Relaxed structures: MgZn5S4Se2

Hydrostatic pressure was applied to MgZn5S4Se2. The atoms and the lattice relaxed at each pressure.

MgZn5S4Se2 (P3m1), relaxed in HSE06 (VASP):
{"group": "P3m1", "cell": {"a": 3.922, "c": 19.344}, "sites": [["Mg", "1a", 0, 0, 0.3364], ["S", "1a", 0, 0, 0.4632], ["S", "1a", 0, 0, 0.7973], ["S", "1b", "1/3", "2/3", 0.1176], ["S", "1c", "2/3", "1/3", 0.9572], ["Se", "1b", "1/3", "2/3", 0.6299], ["Se", "1c", "2/3", "1/3", 0.283], ["Zn", "1a", 0, 0, 0.6761], ["Zn", "1b", "1/3", "2/3", 0.5023], ["Zn", "1b", "1/3", "2/3", 0.9959], ["Zn", "1c", "2/3", "1/3", 0.1556], ["Zn", "1c", "2/3", "1/3", 0.8356]]}

MgZn5S4Se2 (P3m1), relaxed in PBEsol (GPAW):
{"group": "P3m1", "cell": {"a": 3.873, "c": 19.168}, "sites": [["Mg", "1a", 0, 0, 0.337], ["S", "1a", 0, 0, 0.4649], ["S", "1a", 0, 0, 0.7977], ["S", "1b", "1/3", "2/3", 0.1165], ["S", "1c", "2/3", "1/3", 0.9568], ["Se", "1b", "1/3", "2/3", 0.6307], ["Se", "1c", "2/3", "1/3", 0.281], ["Zn", "1a", 0, 0, 0.6771], ["Zn", "1b", "1/3", "2/3", 0.5035], ["Zn", "1b", "1/3", "2/3", 0.9951], ["Zn", "1c", "2/3", "1/3", 0.1542], ["Zn", "1c", "2/3", "1/3", 0.8356]]}

MgZn5S4Se2 (P3m1), at 1 GPa, relaxed in HSE06 (VASP):
{"group": "P3m1", "cell": {"a": 3.904, "c": 19.26}, "sites": [["Mg", "1a", 0, 0, 0.3365], ["S", "1a", 0, 0, 0.4633], ["S", "1a", 0, 0, 0.7973], ["S", "1b", "1/3", "2/3", 0.1176], ["S", "1c", "2/3", "1/3", 0.9572], ["Se", "1b", "1/3", "2/3", 0.6298], ["Se", "1c", "2/3", "1/3", 0.2829], ["Zn", "1a", 0, 0, 0.6762], ["Zn", "1b", "1/3", "2/3", 0.5023], ["Zn", "1b", "1/3", "2/3", 0.9959], ["Zn", "1c", "2/3", "1/3", 0.1556], ["Zn", "1c", "2/3", "1/3", 0.8356]]}

MgZn5S4Se2 (P3m1), at 1 GPa, relaxed in PBEsol (GPAW):
{"group": "P3m1", "cell": {"a": 3.855, "c": 19.087}, "sites": [["Mg", "1a", 0, 0, 0.3372], ["S", "1a", 0, 0, 0.4649], ["S", "1a", 0, 0, 0.7977], ["S", "1b", "1/3", "2/3", 0.1165], ["S", "1c", "2/3", "1/3", 0.9568], ["Se", "1b", "1/3", "2/3", 0.6305], ["Se", "1c", "2/3", "1/3", 0.2809], ["Zn", "1a", 0, 0, 0.6772], ["Zn", "1b", "1/3", "2/3", 0.5034], ["Zn", "1b", "1/3", "2/3", 0.9951], ["Zn", "1c", "2/3", "1/3", 0.1541], ["Zn", "1c", "2/3", "1/3", 0.8356]]}

MgZn5S4Se2 (P3m1), at 1 GPa, relaxed in r2SCAN (VASP):
{"group": "P3m1", "cell": {"a": 3.877, "c": 19.159}, "sites": [["Mg", "1a", 0, 0, 0.3365], ["S", "1a", 0, 0, 0.4637], ["S", "1a", 0, 0, 0.7976], ["S", "1b", "1/3", "2/3", 0.1171], ["S", "1c", "2/3", "1/3", 0.957], ["Se", "1b", "1/3", "2/3", 0.6302], ["Se", "1c", "2/3", "1/3", 0.2821], ["Zn", "1a", 0, 0, 0.6768], ["Zn", "1b", "1/3", "2/3", 0.5028], ["Zn", "1b", "1/3", "2/3", 0.9956], ["Zn", "1c", "2/3", "1/3", 0.155], ["Zn", "1c", "2/3", "1/3", 0.8357]]}

MgZn5S4Se2 (P3m1), at 2 GPa, relaxed in HSE06 (VASP):
{"group": "P3m1", "cell": {"a": 3.886, "c": 19.181}, "sites": [["Mg", "1a", 0, 0, 0.3366], ["S", "1a", 0, 0, 0.4633], ["S", "1a", 0, 0, 0.7973], ["S", "1b", "1/3", "2/3", 0.1176], ["S", "1c", "2/3", "1/3", 0.9572], ["Se", "1b", "1/3", "2/3", 0.6297], ["Se", "1c", "2/3", "1/3", 0.2829], ["Zn", "1a", 0, 0, 0.6762], ["Zn", "1b", "1/3", "2/3", 0.5022], ["Zn", "1b", "1/3", "2/3", 0.9958], ["Zn", "1c", "2/3", "1/3", 0.1556], ["Zn", "1c", "2/3", "1/3", 0.8356]]}

MgZn5S4Se2 (P3m1), at 2 GPa, relaxed in PBEsol (GPAW):
{"group": "P3m1", "cell": {"a": 3.837, "c": 19.01}, "sites": [["Mg", "1a", 0, 0, 0.3373], ["S", "1a", 0, 0, 0.4649], ["S", "1a", 0, 0, 0.7978], ["S", "1b", "1/3", "2/3", 0.1166], ["S", "1c", "2/3", "1/3", 0.9568], ["Se", "1b", "1/3", "2/3", 0.6304], ["Se", "1c", "2/3", "1/3", 0.2809], ["Zn", "1a", 0, 0, 0.6772], ["Zn", "1b", "1/3", "2/3", 0.5033], ["Zn", "1b", "1/3", "2/3", 0.9951], ["Zn", "1c", "2/3", "1/3", 0.1541], ["Zn", "1c", "2/3", "1/3", 0.8356]]}

MgZn5S4Se2 (P3m1), at 2 GPa, relaxed in r2SCAN (VASP):
{"group": "P3m1", "cell": {"a": 3.859, "c": 19.085}, "sites": [["Mg", "1a", 0, 0, 0.3367], ["S", "1a", 0, 0, 0.4637], ["S", "1a", 0, 0, 0.7975], ["S", "1b", "1/3", "2/3", 0.1172], ["S", "1c", "2/3", "1/3", 0.957], ["Se", "1b", "1/3", "2/3", 0.63], ["Se", "1c", "2/3", "1/3", 0.2822], ["Zn", "1a", 0, 0, 0.6766], ["Zn", "1b", "1/3", "2/3", 0.5027], ["Zn", "1b", "1/3", "2/3", 0.9956], ["Zn", "1c", "2/3", "1/3", 0.1552], ["Zn", "1c", "2/3", "1/3", 0.8357]]}

MgZn5S4Se2 (P3m1), at 3 GPa, relaxed in HSE06 (VASP):
{"group": "P3m1", "cell": {"a": 3.864, "c": 19.085}, "sites": [["Mg", "1a", 0, 0, 0.3368], ["S", "1a", 0, 0, 0.4633], ["S", "1a", 0, 0, 0.7974], ["S", "1b", "1/3", "2/3", 0.1176], ["S", "1c", "2/3", "1/3", 0.9572], ["Se", "1b", "1/3", "2/3", 0.6296], ["Se", "1c", "2/3", "1/3", 0.2828], ["Zn", "1a", 0, 0, 0.6763], ["Zn", "1b", "1/3", "2/3", 0.5022], ["Zn", "1b", "1/3", "2/3", 0.9958], ["Zn", "1c", "2/3", "1/3", 0.1555], ["Zn", "1c", "2/3", "1/3", 0.8355]]}

MgZn5S4Se2 (P3m1), at 3 GPa, relaxed in PBEsol (GPAW):
{"group": "P3m1", "cell": {"a": 3.821, "c": 18.937}, "sites": [["Mg", "1a", 0, 0, 0.3374], ["S", "1a", 0, 0, 0.4649], ["S", "1a", 0, 0, 0.7978], ["S", "1b", "1/3", "2/3", 0.1166], ["S", "1c", "2/3", "1/3", 0.9568], ["Se", "1b", "1/3", "2/3", 0.6303], ["Se", "1c", "2/3", "1/3", 0.2808], ["Zn", "1a", 0, 0, 0.6773], ["Zn", "1b", "1/3", "2/3", 0.5032], ["Zn", "1b", "1/3", "2/3", 0.9951], ["Zn", "1c", "2/3", "1/3", 0.1541], ["Zn", "1c", "2/3", "1/3", 0.8356]]}

MgZn5S4Se2 (P3m1), at 3 GPa, relaxed in r2SCAN (VASP):
{"group": "P3m1", "cell": {"a": 3.843, "c": 19.011}, "sites": [["Mg", "1a", 0, 0, 0.3368], ["S", "1a", 0, 0, 0.4637], ["S", "1a", 0, 0, 0.7975], ["S", "1b", "1/3", "2/3", 0.1172], ["S", "1c", "2/3", "1/3", 0.957], ["Se", "1b", "1/3", "2/3", 0.6299], ["Se", "1c", "2/3", "1/3", 0.2821], ["Zn", "1a", 0, 0, 0.6767], ["Zn", "1b", "1/3", "2/3", 0.5026], ["Zn", "1b", "1/3", "2/3", 0.9956], ["Zn", "1c", "2/3", "1/3", 0.1551], ["Zn", "1c", "2/3", "1/3", 0.8356]]}

MgZn5S4Se2 (P3m1), at 4 GPa, relaxed in HSE06 (VASP):
{"group": "P3m1", "cell": {"a": 3.848, "c": 19.014}, "sites": [["Mg", "1a", 0, 0, 0.3369], ["S", "1a", 0, 0, 0.4633], ["S", "1a", 0, 0, 0.7974], ["S", "1b", "1/3", "2/3", 0.1176], ["S", "1c", "2/3", "1/3", 0.9572], ["Se", "1b", "1/3", "2/3", 0.6295], ["Se", "1c", "2/3", "1/3", 0.2827], ["Zn", "1a", 0, 0, 0.6763], ["Zn", "1b", "1/3", "2/3", 0.5021], ["Zn", "1b", "1/3", "2/3", 0.9958], ["Zn", "1c", "2/3", "1/3", 0.1555], ["Zn", "1c", "2/3", "1/3", 0.8355]]}

MgZn5S4Se2 (P3m1), at 4 GPa, relaxed in PBEsol (GPAW):
{"group": "P3m1", "cell": {"a": 3.805, "c": 18.869}, "sites": [["Mg", "1a", 0, 0, 0.3376], ["S", "1a", 0, 0, 0.4648], ["S", "1a", 0, 0, 0.7979], ["S", "1b", "1/3", "2/3", 0.1166], ["S", "1c", "2/3", "1/3", 0.9568], ["Se", "1b", "1/3", "2/3", 0.6302], ["Se", "1c", "2/3", "1/3", 0.2808], ["Zn", "1a", 0, 0, 0.6773], ["Zn", "1b", "1/3", "2/3", 0.5032], ["Zn", "1b", "1/3", "2/3", 0.9951], ["Zn", "1c", "2/3", "1/3", 0.1541], ["Zn", "1c", "2/3", "1/3", 0.8356]]}

MgZn5S4Se2 (P3m1), at 4 GPa, relaxed in r2SCAN (VASP):
{"group": "P3m1", "cell": {"a": 3.828, "c": 18.94}, "sites": [["Mg", "1a", 0, 0, 0.337], ["S", "1a", 0, 0, 0.4638], ["S", "1a", 0, 0, 0.7976], ["S", "1b", "1/3", "2/3", 0.1172], ["S", "1c", "2/3", "1/3", 0.957], ["Se", "1b", "1/3", "2/3", 0.6298], ["Se", "1c", "2/3", "1/3", 0.2821], ["Zn", "1a", 0, 0, 0.6768], ["Zn", "1b", "1/3", "2/3", 0.5026], ["Zn", "1b", "1/3", "2/3", 0.9956], ["Zn", "1c", "2/3", "1/3", 0.1551], ["Zn", "1c", "2/3", "1/3", 0.8356]]}
